Relaxed structures: La2O3

The crystal structure of La2O3 was changed from Ia-3 to P-3m1 or P321. The composition was held, and the atoms and the lattice relaxed within each structure's symmetry.

La2O3 (P6/mmm), relaxed in r2SCAN (VASP):
{"group": "P6/mmm", "cell": {"a": 6.347, "c": 3.276}, "sites": [["La", "2d", "1/3", "2/3", 0.5], ["O", "3f", 0, 0.5, 0]]}
